Computed properties of BaGa2Se2Te2 (Cccm)

The starting structure is a calculated one, made by putting other elements into a structure from the Materials Project or the Crystallography Open Database and relaxing it with the learned potential PET-OMat.

Method
Our DFT code relaxed the cell in r2SCAN, with our DFT code's soft PAW datasets, plane waves to 500 eV, Gaussian smearing of 0.02 eV. That geometry also served for the hybrid HSE06 (VASP).

Computing times, on virtual CPUs of a shared AMD EPYC server
Method | k-points | One run
r2SCAN (our DFT code) | 4×4×2 | not given
GLLB-SC (GPAW) | 4×4×2 | 4 min on 2 CPUs
TASK (GPAW) | 4×4×2 | 3.7 min on 2 CPUs
PBE0 (VASP) | 2×2×1 | not given
HSE06 (VASP) | 2×2×1 | not given
One run is the wall time to compute the 14-atom cell from scratch, at fixed geometry with those k-points, plus any analysis of its bands, orbitals and charges, which differs between methods.

Spin-orbit coupling is left out of the properties listed below, though the crystal holds Te. For the thermal conductivity, force constants were fitted to randomly displaced supercells, with k-meshes of their own, for the phonons' Boltzmann equation with three-phonon, four-phonon and isotope scattering. The crystal is perfect, ordered and at its 0 K volume, and conduction and scattering by electrons are left out. With r2SCAN or PBEsol, half of about 90 measured crystals came within a fifth and nine in ten within a factor of 2, not counting the softest and most anharmonic, for which no value is given. Heat that tunnels between modes is added, by Wigner's formula. A random alloy can conduct several times less than an ordered one, and tens of times less if its masses differ widely. A learned potential lacks long-range dipole forces, and is typically 10 to 25% from DFT.

Properties
Method | Band gap (eV) | Formation energy (eV/atom) | Volume per atom (Å³) | Mean lattice thermal conductivity at 300 K (W/(m K))
r2SCAN | 1.40 | −1.102 | 33.06 | 1.41
HSE06 | 1.92 | n/a | n/a | n/a

In r2SCAN the gap is indirect; the valence edge is mainly Te p and Se p; the conduction edge is mainly Ga s and Se p. PBE0 typically makes a semiconductor's gap 0.5 eV too wide. The hybrid PBE0 in the program VASP disagrees on the band gap, giving 2.61 eV.

Stability
At 0 K, r2SCAN finds no imaginary vibration at the zone centre.

Structure
The crystal is orthorhombic (Cccm). Its primitive cell in extended XYZ format, in Å:
14
Lattice="3.2906 -5.9595 0 3.2906 5.9595 0 0 0 11.8022" pbc="T T T"
Ga 3.369 -2.864 0
Ga 3.212 2.864 0
Ga 3.369 2.864 5.901
Ga 3.212 -2.864 5.901
Se 1.529 1.121 0
Se 5.052 -1.121 0
Se 1.529 -1.121 5.901
Se 5.052 1.121 5.901
Te 1.645 2.98 3.912
Te 1.645 2.98 7.891
Te 1.645 -2.98 1.989
Te 1.645 -2.98 9.813
Ba 0 0 2.951
Ba 0 0 8.852